Crystal record: Y5RuAl4 (P4/mmm)

This crystal was modelled from Sc5RuAl4 (P4/mmm) by replacing Sc by Y.

Method
Structure relaxed by r2SCAN in our DFT code. Relaxed separately: PBEsol (our DFT code) and the machine-learned potential PET-MAD-S 1.6.

Computing times, on virtual CPUs of a shared AMD EPYC server
Method | k-points | One run
r2SCAN (our DFT code) | 10×10×2 | 52 s on 1 CPU
PBEsol (our DFT code) | 10×10×2 | 40 s on 1 CPU
MS-PBEl (VASP) | 10×10×2 | not given
r2SCAN+D3(BJ) (our DFT code) | 10×10×2 | 37 s on 1 CPU
HSE06 (our DFT code) | 10×10×2 | 40 s on 6 CPUs
HSEsol (our DFT code) | 10×10×2 | 42 s on 6 CPUs
PET-MAD-S 1.6 | n/a | under 1 s on 1 CPU
One run is the wall time to compute the 10-atom cell from scratch, at fixed geometry with those k-points, plus any analysis of its bands, orbitals and charges, which differs between methods.

The resistivity is only the part that phonons cause in a perfect, ordered crystal, by the Boltzmann equation with harmonic phonons and no thermal expansion. In tests, half of 74 compounds measured 1.1 to 2 times r2SCAN's value, or 1.2 to 2.1 times PBEsol's, in part from their defects. A quarter measured more, carbides often several times as much, and a few about a third less than was computed. The mean over directions is the inverse of the mean conductivity, and is near a polycrystal's value. The density of states is a broadened average over interpolated bands, and can be 20% or more from the value at the Fermi level itself.

Structure
The crystal is tetragonal (P4/mmm). Its primitive cell in POSCAR format:
Y5RuAl4
1.0
3.5515 0 0
0 3.5515 0
0 0 17.9212
Al Y Ru
4 5 1
Direct
0.5 0.5 0.103
0.5 0.5 0.897
0.5 0.5 0.3084
0.5 0.5 0.6916
0 0 0
0 0 0.2057
0 0 0.7943
0 0 0.4107
0 0 0.5893
0.5 0.5 0.5

Properties
Property | r2SCAN | PBEsol | PET-MAD-S 1.6
Formation energy (eV/atom) | −0.465 | −0.425 | −0.459
Volume per atom (Å³) | 22.60 | 21.87 | 22.67
Resistivity from phonons at 300 K (mean over directions), in μΩ cm | 28.1 | 30.9 | n/a
Bulk modulus (GPa) | n/a | 77 | 67
Density of states at E_F (states/eV per atom) | 0.32 | 0.35 | n/a
Shear modulus (GPa) | n/a | 44 | 42

It has no band gap in r2SCAN. It has none in HSE06 or HSEsol either.

Stability
At 0 K, r2SCAN finds no imaginary vibration in a supercell of 320 atoms.